Relaxed structures: NbV3Pd8

In NbV3Pd8, every V atom was replaced by Zr or Hf. Each began in the structure of NbV3Pd8, and the atoms and the lattice relaxed within its symmetry.

NbV3Pd8 (C2/m), relaxed in BEEF-vdW (VASP):
{"group": "C2/m", "cell": {"a": 9.206, "b": 8.382, "c": 4.77, "beta": 100.74}, "sites": [["Nb", "2a", 0, 0, 0], ["Pd", "4g", 0, 0.3388, 0], ["Pd", "4h", 0, 0.1645, 0.5], ["Pd", "8j", 0.2478, 0.3362, 0.749], ["V", "2d", 0, 0.5, 0.5], ["V", "4i", 0.2442, 0.5, 0.2575]]}

Zr3NbPd8 (C2/m), relaxed in BEEF-vdW (VASP):
{"group": "C2/m", "cell": {"a": 10.94, "b": 8.74, "c": 4.888, "beta": 116.51}, "sites": [["Nb", "2a", 0, 0, 0], ["Pd", "4g", 0, 0.3362, 0], ["Pd", "4h", 0, 0.1617, 0.5], ["Pd", "8j", 0.2443, 0.1611, 0.2443], ["Zr", "2d", 0, 0.5, 0.5], ["Zr", "4i", 0.2496, 0, 0.7497]]}

Zr3NbPd8 (C2/m), relaxed in r2SCAN (our DFT code):
{"group": "C2/m", "cell": {"a": 10.828, "b": 8.608, "c": 4.841, "beta": 116.38}, "sites": [["Nb", "2a", 0, 0, 0], ["Pd", "4g", 0, 0.3354, 0], ["Pd", "4h", 0, 0.1621, 0.5], ["Pd", "8j", 0.2437, 0.1615, 0.2437], ["Zr", "2d", 0, 0.5, 0.5], ["Zr", "4i", 0.2499, 0, 0.75]]}

Zr3NbPd8 (C2/m), relaxed in HSE06 (our DFT code):
{"group": "C2/m", "cell": {"a": 10.776, "b": 8.606, "c": 4.829, "beta": 116.1}, "sites": [["Nb", "2a", 0, 0, 0], ["Pd", "4g", 0, 0.3361, 0], ["Pd", "4h", 0, 0.1614, 0.5], ["Pd", "8j", 0.2436, 0.1609, 0.2439], ["Zr", "2d", 0, 0.5, 0.5], ["Zr", "4i", 0.2499, 0, 0.7503]]}

Hf3NbPd8 (started in Immm), relaxed in BEEF-vdW (VASP):
{"group": "C2/m", "cell": {"a": 10.835, "b": 8.756, "c": 4.846, "beta": 116.43}, "sites": [["Hf", "2d", 0, 0.5, 0.5], ["Hf", "4i", 0.2497, 0.5, 0.2495], ["Nb", "2a", 0, 0, 0], ["Pd", "4g", 0, 0.3376, 0], ["Pd", "4h", 0, 0.1608, 0.5], ["Pd", "8j", 0.2461, 0.1606, 0.2462]]}

Hf3NbPd8 (C2/m), held on the lattice of NbV3Pd8, relaxed in PBEsol (our DFT code):
{"group": "C2/m", "cell": {"a": 9.011, "b": 8.214, "c": 4.687, "beta": 100.44}, "sites": [["Hf", "2d", 0, 0.5, 0.5], ["Hf", "4i", 0.2454, 0, 0.7588], ["Nb", "2a", 0, 0, 0], ["Pd", "4g", 0, 0.3307, 0], ["Pd", "4h", 0, 0.1672, 0.5], ["Pd", "8j", 0.2496, 0.1672, 0.2526]]}

Hf3NbPd8 (C2/m), held on the lattice of NbV3Pd8, relaxed in BEEF-vdW (VASP):
{"group": "C2/m", "cell": {"a": 9.206, "b": 8.382, "c": 4.77, "beta": 100.75}, "sites": [["Hf", "2d", 0, 0.5, 0.5], ["Hf", "4i", 0.2446, 0, 0.7601], ["Nb", "2a", 0, 0, 0], ["Pd", "4g", 0, 0.3317, 0], ["Pd", "4h", 0, 0.1668, 0.5], ["Pd", "8j", 0.25, 0.1666, 0.2534]]}

Hf3NbPd8 (C2/m), held on the lattice of NbV3Pd8, relaxed in r2SCAN (our DFT code):
{"group": "C2/m", "cell": {"a": 9.072, "b": 8.276, "c": 4.712, "beta": 100.53}, "sites": [["Hf", "2d", 0, 0.5, 0.5], ["Hf", "4i", 0.2447, 0, 0.7601], ["Nb", "2a", 0, 0, 0], ["Pd", "4g", 0, 0.3311, 0], ["Pd", "4h", 0, 0.1673, 0.5], ["Pd", "8j", 0.2499, 0.1671, 0.2533]]}

Hf3NbPd8 (C2/m), held on the lattice of NbV3Pd8, relaxed in HSE06 (our DFT code):
{"group": "C2/m", "cell": {"a": 9.025, "b": 8.257, "c": 4.702, "beta": 100.15}, "sites": [["Hf", "2d", 0, 0.5, 0.5], ["Hf", "4i", 0.2436, 0, 0.7624], ["Nb", "2a", 0, 0, 0], ["Pd", "4g", 0, 0.3313, 0], ["Pd", "4h", 0, 0.1671, 0.5], ["Pd", "8j", 0.25, 0.3331, 0.746]]}
